Relaxed structures: CsK4H5

Biaxial strain was applied to CsK4H5 in the (001) plane. Positive strain is tensile. Indices refer to the conventional cell of the ordered crystal (C2/m). The atoms and the rest of the lattice relaxed, so that the only stress is the imposed one.

CsK4H5 (C2/m), relaxed in r2SCAN (our DFT code):
{"group": "C2/m", "cell": {"a": 13.626, "b": 4.09, "c": 10.127, "beta": 119.37}, "sites": [["Cs", "2a", 0, 0, 0], ["H", "2c", 0, 0, 0.5], ["H", "4i", 0.1098, 0.5, 0.8854], ["H", "4i", 0.2066, 0, 0.3148], ["K", "4i", 0.1003, 0.5, 0.4068], ["K", "4i", 0.1984, 0, 0.7934]]}

CsK4H5 (C2/m), relaxed in LDA (SIESTA):
{"group": "C2/m", "cell": {"a": 13.154, "b": 3.95, "c": 9.774, "beta": 119.37}, "sites": [["Cs", "2a", 0, 0, 0], ["H", "2c", 0, 0, 0.5], ["H", "4i", 0.1103, 0.5, 0.8864], ["H", "4i", 0.2064, 0, 0.315], ["K", "4i", 0.0998, 0.5, 0.4058], ["K", "4i", 0.1993, 0, 0.7935]]}

CsK4H5 (C2/m), -0.5% biaxial strain in the (001) plane, relaxed in r2SCAN (our DFT code):
{"group": "C2/m", "cell": {"a": 13.559, "b": 4.07, "c": 10.143, "beta": 119.26}, "sites": [["Cs", "2a", 0, 0, 0], ["H", "2c", 0, 0, 0.5], ["H", "4i", 0.1098, 0.5, 0.8851], ["H", "4i", 0.2064, 0, 0.3147], ["K", "4i", 0.1003, 0.5, 0.4067], ["K", "4i", 0.1985, 0, 0.7931]]}

CsK4H5 (C2/m), -0.5% biaxial strain in the (001) plane, relaxed in PBEsol (our DFT code):
{"group": "C2/m", "cell": {"a": 13.405, "b": 4.025, "c": 10.018, "beta": 119.21}, "sites": [["Cs", "2a", 0, 0, 0], ["H", "2c", 0, 0, 0.5], ["H", "4i", 0.1092, 0.5, 0.8861], ["H", "4i", 0.2062, 0, 0.3139], ["K", "4i", 0.1005, 0.5, 0.4065], ["K", "4i", 0.1982, 0, 0.7935]]}

CsK4H5 (C2/m), -0.5% biaxial strain in the (001) plane, relaxed in LDA (SIESTA):
{"group": "C2/m", "cell": {"a": 13.092, "b": 3.931, "c": 9.793, "beta": 119.3}, "sites": [["Cs", "2a", 0, 0, 0], ["H", "2c", 0, 0, 0.5], ["H", "4i", 0.1103, 0.5, 0.8861], ["H", "4i", 0.2062, 0, 0.315], ["K", "4i", 0.0998, 0.5, 0.4058], ["K", "4i", 0.1994, 0, 0.7933]]}

CsK4H5 (C2/m), -1% biaxial strain in the (001) plane, relaxed in r2SCAN (our DFT code):
{"group": "C2/m", "cell": {"a": 13.49, "b": 4.05, "c": 10.159, "beta": 119.16}, "sites": [["Cs", "2a", 0, 0, 0], ["H", "2c", 0, 0, 0.5], ["H", "4i", 0.1098, 0.5, 0.8847], ["H", "4i", 0.2063, 0, 0.3147], ["K", "4i", 0.1003, 0.5, 0.4066], ["K", "4i", 0.1985, 0, 0.7928]]}

CsK4H5 (C2/m), -1% biaxial strain in the (001) plane, relaxed in PBEsol (our DFT code):
{"group": "C2/m", "cell": {"a": 13.338, "b": 4.005, "c": 10.034, "beta": 119.09}, "sites": [["Cs", "2a", 0, 0, 0], ["H", "2c", 0, 0, 0.5], ["H", "4i", 0.1092, 0.5, 0.8859], ["H", "4i", 0.206, 0, 0.3139], ["K", "4i", 0.1005, 0.5, 0.4064], ["K", "4i", 0.1983, 0, 0.7932]]}

CsK4H5 (C2/m), -1% biaxial strain in the (001) plane, relaxed in LDA (SIESTA):
{"group": "C2/m", "cell": {"a": 13.026, "b": 3.911, "c": 9.813, "beta": 119.23}, "sites": [["Cs", "2a", 0, 0, 0], ["H", "2c", 0, 0, 0.5], ["H", "4i", 0.1103, 0.5, 0.8859], ["H", "4i", 0.2061, 0, 0.315], ["K", "4i", 0.0997, 0.5, 0.4057], ["K", "4i", 0.1995, 0, 0.7931]]}

CsK4H5 (C2/m), -1.5% biaxial strain in the (001) plane, relaxed in r2SCAN (our DFT code):
{"group": "C2/m", "cell": {"a": 13.422, "b": 4.029, "c": 10.178, "beta": 119.06}, "sites": [["Cs", "2a", 0, 0, 0], ["H", "2c", 0, 0, 0.5], ["H", "4i", 0.1097, 0.5, 0.8843], ["H", "4i", 0.2061, 0, 0.3147], ["K", "4i", 0.1002, 0.5, 0.4065], ["K", "4i", 0.1986, 0, 0.7924]]}

CsK4H5 (C2/m), -1.5% biaxial strain in the (001) plane, relaxed in PBEsol (our DFT code):
{"group": "C2/m", "cell": {"a": 13.271, "b": 3.985, "c": 10.051, "beta": 118.99}, "sites": [["Cs", "2a", 0, 0, 0], ["H", "2c", 0, 0, 0.5], ["H", "4i", 0.1091, 0.5, 0.8855], ["H", "4i", 0.2059, 0, 0.3139], ["K", "4i", 0.1004, 0.5, 0.4063], ["K", "4i", 0.1983, 0, 0.7929]]}

CsK4H5 (C2/m), -1.5% biaxial strain in the (001) plane, relaxed in LDA (SIESTA):
{"group": "C2/m", "cell": {"a": 12.961, "b": 3.891, "c": 9.834, "beta": 119.17}, "sites": [["Cs", "2a", 0, 0, 0], ["H", "2c", 0, 0, 0.5], ["H", "4i", 0.1104, 0.5, 0.8856], ["H", "4i", 0.2059, 0, 0.3149], ["K", "4i", 0.0997, 0.5, 0.4056], ["K", "4i", 0.1996, 0, 0.7928]]}

CsK4H5 (C2/m), -1.5% biaxial strain in the (001) plane, other dimensions held, relaxed in r2SCAN (our DFT code):
{"group": "C2/m", "cell": {"a": 13.422, "b": 4.029, "c": 10.092, "beta": 119.0}, "sites": [["Cs", "2a", 0, 0, 0], ["H", "2c", 0, 0, 0.5], ["H", "4i", 0.1101, 0.5, 0.8849], ["H", "4i", 0.2061, 0, 0.3149], ["K", "4i", 0.1001, 0.5, 0.4064], ["K", "4i", 0.199, 0, 0.7928]]}

CsK4H5 (C2/m), -1.5% biaxial strain in the (001) plane, other dimensions held, relaxed in PBEsol (our DFT code):
{"group": "C2/m", "cell": {"a": 13.271, "b": 3.985, "c": 9.968, "beta": 118.96}, "sites": [["Cs", "2a", 0, 0, 0], ["H", "2c", 0, 0, 0.5], ["H", "4i", 0.1095, 0.5, 0.886], ["H", "4i", 0.206, 0, 0.3141], ["K", "4i", 0.1003, 0.5, 0.4062], ["K", "4i", 0.1987, 0, 0.7932]]}

CsK4H5 (C2/m), -1.5% biaxial strain in the (001) plane, other dimensions held, relaxed in LDA (SIESTA):
{"group": "C2/m", "cell": {"a": 12.961, "b": 3.891, "c": 9.739, "beta": 119.01}, "sites": [["Cs", "2a", 0, 0, 0], ["H", "2c", 0, 0, 0.5], ["H", "4i", 0.1107, 0.5, 0.8859], ["H", "4i", 0.206, 0, 0.3152], ["K", "4i", 0.0995, 0.5, 0.4055], ["K", "4i", 0.2, 0, 0.793]]}
